Relaxed structures: Ni7Sn

In Ni7Sn, one Ni atom in 21 (site 1 of 3) was replaced by Pt or Au. All runs used one cell of 24 atoms, in which the atoms and the lattice relaxed.

Pt substituting for Ni (site 1 of 3) in Ni7Sn (P-6m2), 1 in 21, spin-polarized, relaxed in r2SCAN:
{"group": "R32", "cell": {"a": 8.853, "c": 12.537}, "sites": [["Ni", "6c", 0, 0, 0.3349], ["Ni", "9d", 0, 0.5068, 0], ["Ni", "9e", 0, 0.835, 0.5], ["Ni", "18f", 0.0005, 0.8336, 0.1697], ["Ni", "18f", 0.0055, 0.5126, 0.333], ["Pt", "3a", 0, 0, 0], ["Sn", "9e", 0, 0.3336, 0.5]]}

Pt substituting for Ni (site 1 of 3) in Ni7Sn (P-6m2), 1 in 21, spin-polarized, relaxed in PBEsol:
{"group": "R32", "cell": {"a": 8.815, "c": 12.445}, "sites": [["Ni", "6c", 0, 0, 0.3345], ["Ni", "9d", 0, 0.5068, 0], ["Ni", "9e", 0, 0.8358, 0.5], ["Ni", "18f", 0.0006, 0.8334, 0.1695], ["Ni", "18f", 0.0042, 0.511, 0.3328], ["Pt", "3a", 0, 0, 0], ["Sn", "9e", 0, 0.3336, 0.5]]}

Pt substituting for Ni (site 1 of 3) in Ni7Sn (P-6m2), 1 in 21, spin-polarized, relaxed in HSE06 (doubtful):
{"group": "R32", "cell": {"a": 9.101, "c": 12.573}, "sites": [["Ni", "6c", 0, 0, 0.3337], ["Ni", "9d", 0, 0.5056, 0], ["Ni", "9e", 0, 0.8385, 0.5], ["Ni", "18f", 0.0014, 0.8366, 0.8323], ["Ni", "18f", 0.0026, 0.5084, 0.3322], ["Pt", "3a", 0, 0, 0], ["Sn", "9e", 0, 0.3338, 0.5]]}

Au substituting for Ni (site 1 of 3) in Ni7Sn (P-6m2), 1 in 21, spin-polarized, relaxed in r2SCAN:
{"group": "R32", "cell": {"a": 8.876, "c": 12.564}, "sites": [["Au", "3a", 0, 0, 0], ["Ni", "6c", 0, 0, 0.3346], ["Ni", "9d", 0, 0.5055, 0], ["Ni", "9e", 0, 0.8355, 0.5], ["Ni", "18f", 0.0014, 0.8313, 0.1712], ["Ni", "18f", 0.0092, 0.5149, 0.3323], ["Sn", "9e", 0, 0.3347, 0.5]]}

Au substituting for Ni (site 1 of 3) in Ni7Sn (P-6m2), 1 in 21, spin-polarized, relaxed in PBEsol:
{"group": "R32", "cell": {"a": 8.836, "c": 12.473}, "sites": [["Au", "3a", 0, 0, 0], ["Ni", "6c", 0, 0, 0.3343], ["Ni", "9d", 0, 0.5054, 0], ["Ni", "9e", 0, 0.8365, 0.5], ["Ni", "18f", 0.0013, 0.8319, 0.171], ["Ni", "18f", 0.008, 0.5137, 0.3322], ["Sn", "9e", 0, 0.3347, 0.5]]}

Au substituting for Ni (site 1 of 3) in Ni7Sn (P-6m2), 1 in 21, spin-polarized, relaxed in HSE06 (doubtful):
{"group": "R32", "cell": {"a": 9.12, "c": 12.619}, "sites": [["Au", "3a", 0, 0, 0], ["Ni", "6c", 0, 0, 0.3344], ["Ni", "9d", 0, 0.5059, 0], ["Ni", "9e", 0, 0.8385, 0.5], ["Ni", "18f", 0.0015, 0.836, 0.8307], ["Ni", "18f", 0.0047, 0.5091, 0.3321], ["Sn", "9e", 0, 0.3327, 0.5]]}
